Relaxed structures: MgTaPt2

Films of MgTaPt2 with (110) faces were cut to different thicknesses. Each has the bulk's composition, and bare surfaces. The in-plane lattice was held at the bulk's, and all atoms relaxed.

The (110) surface of MgTaPt2 (P4/mmm), 6.1 Å film, relaxed in r2SCAN:
12
Lattice="7.6491 0 0 0 4.0675 0 0 0 17.0442" pbc="T T F"
Mg 0 2.034 6.19
Pt 2.01 0 6.52
Pt 5.639 0 6.52
Ta 3.825 2.034 6.566
Mg 0 0 8.522
Ta 3.825 0 8.522
Pt 1.891 2.034 8.522
Pt 5.758 2.034 8.522
Pt 2.01 0 10.524
Pt 5.639 0 10.524
Ta 3.825 2.034 10.478
Mg 0 2.034 10.854

The (110) surface of MgTaPt2 (P4/mmm), 6.1 Å film, relaxed in PBEsol:
12
Lattice="7.6583 0 0 0 4.0442 0 0 0 17.0442" pbc="T T F"
Mg 0 2.022 6.187
Pt 2.013 0 6.535
Pt 5.645 0 6.535
Ta 3.829 2.022 6.571
Mg 0 0 8.522
Ta 3.829 0 8.522
Pt 1.915 2.022 8.522
Pt 5.744 2.022 8.522
Pt 2.013 0 10.509
Pt 5.645 0 10.509
Ta 3.829 2.022 10.473
Mg 0 2.022 10.857

The (110) surface of MgTaPt2 (P4/mmm), 8.1 Å film, relaxed in r2SCAN:
16
Lattice="7.6491 0 0 0 4.0675 0 0 0 19.0663" pbc="T T F"
Mg 0 2.034 6.11
Pt 2.079 0 6.474
Pt 5.57 0 6.474
Ta 3.825 2.034 6.571
Mg 0 0 8.375
Pt 1.875 2.034 8.494
Pt 5.774 2.034 8.494
Ta 3.825 0 8.583
Ta 3.825 2.034 10.483
Pt 1.875 0 10.573
Pt 5.774 0 10.573
Mg 0 2.034 10.691
Ta 3.825 0 12.495
Pt 2.079 2.034 12.592
Pt 5.57 2.034 12.592
Mg 0 0 12.956

The (110) surface of MgTaPt2 (P4/mmm), 8.1 Å film, relaxed in PBEsol:
16
Lattice="7.6583 0 0 0 4.0442 0 0 0 19.0663" pbc="T T F"
Mg 0 2.022 6.114
Pt 2.071 0 6.498
Pt 5.587 0 6.498
Ta 3.829 2.022 6.578
Mg 0 0 8.387
Pt 1.899 2.022 8.504
Pt 5.759 2.022 8.504
Ta 3.829 0 8.577
Ta 3.829 2.022 10.489
Pt 1.899 0 10.563
Pt 5.759 0 10.563
Mg 0 2.022 10.68
Ta 3.829 0 12.488
Pt 2.071 2.022 12.568
Pt 5.587 2.022 12.568
Mg 0 0 12.952

The (110) surface of MgTaPt2 (P4/mmm), 10.1 Å film, relaxed in r2SCAN:
20
Lattice="7.6491 0 0 0 4.0675 0 0 0 21.0884" pbc="T T F"
Mg 0 2.034 6.089
Pt 2.056 0 6.491
Pt 5.593 0 6.491
Ta 3.825 2.034 6.564
Mg 0 0 8.337
Pt 1.902 2.034 8.488
Pt 5.748 2.034 8.488
Ta 3.825 0 8.575
Pt 1.847 0 10.544
Pt 5.802 0 10.544
Mg 0 2.034 10.544
Ta 3.825 2.034 10.544
Ta 3.825 0 12.514
Pt 1.902 2.034 12.601
Pt 5.748 2.034 12.601
Mg 0 0 12.752
Ta 3.825 2.034 14.525
Pt 2.056 0 14.597
Pt 5.593 0 14.597
Mg 0 2.034 14.999

The (110) surface of MgTaPt2 (P4/mmm), 10.1 Å film, relaxed in PBEsol:
20
Lattice="7.6583 0 0 0 4.0442 0 0 0 21.0884" pbc="T T F"
Mg 0 2.022 6.11
Pt 2.05 0 6.521
Pt 5.609 0 6.521
Ta 3.829 2.022 6.587
Mg 0 0 8.36
Pt 1.916 2.022 8.504
Pt 5.742 2.022 8.504
Ta 3.829 0 8.575
Pt 1.87 0 10.544
Pt 5.788 0 10.544
Mg 0 2.022 10.544
Ta 3.829 2.022 10.544
Ta 3.829 0 12.513
Pt 1.916 2.022 12.585
Pt 5.742 2.022 12.585
Mg 0 0 12.729
Ta 3.829 2.022 14.501
Pt 2.05 0 14.567
Pt 5.609 0 14.567
Mg 0 2.022 14.978

The (110) surface of MgTaPt2 (P4/mmm), 12.1 Å film, relaxed in r2SCAN:
24
Lattice="7.6491 0 0 0 4.0675 0 0 0 23.1105" pbc="T T F"
Mg 0 2.034 6.097
Pt 2.052 0 6.486
Pt 5.598 0 6.486
Ta 3.825 2.034 6.555
Mg 0 0 8.329
Pt 1.893 2.034 8.484
Pt 5.756 2.034 8.484
Ta 3.825 0 8.554
Pt 1.882 0 10.536
Pt 5.767 0 10.536
Mg 0 2.034 10.503
Ta 3.825 2.034 10.534
Mg 0 0 12.608
Ta 3.825 0 12.577
Pt 1.882 2.034 12.575
Pt 5.767 2.034 12.575
Pt 1.893 0 14.627
Pt 5.756 0 14.627
Ta 3.825 2.034 14.556
Mg 0 2.034 14.781
Ta 3.825 0 16.555
Pt 2.052 2.034 16.624
Pt 5.598 2.034 16.624
Mg 0 0 17.014

The (110) surface of MgTaPt2 (P4/mmm), 12.1 Å film, relaxed in PBEsol:
24
Lattice="7.6583 0 0 0 4.0442 0 0 0 23.1105" pbc="T T F"
Mg 0 2.022 6.116
Pt 2.044 0 6.52
Pt 5.614 0 6.52
Ta 3.829 2.022 6.58
Mg 0 0 8.354
Pt 1.913 2.022 8.505
Pt 5.746 2.022 8.505
Ta 3.829 0 8.562
Pt 1.9 0 10.542
Pt 5.758 0 10.542
Mg 0 2.022 10.511
Ta 3.829 2.022 10.538
Mg 0 0 12.6
Ta 3.829 0 12.572
Pt 1.9 2.022 12.569
Pt 5.758 2.022 12.569
Ta 3.829 2.022 14.549
Pt 1.913 0 14.606
Pt 5.746 0 14.606
Mg 0 2.022 14.756
Ta 3.829 0 16.531
Pt 2.044 2.022 16.591
Pt 5.614 2.022 16.591
Mg 0 0 16.995
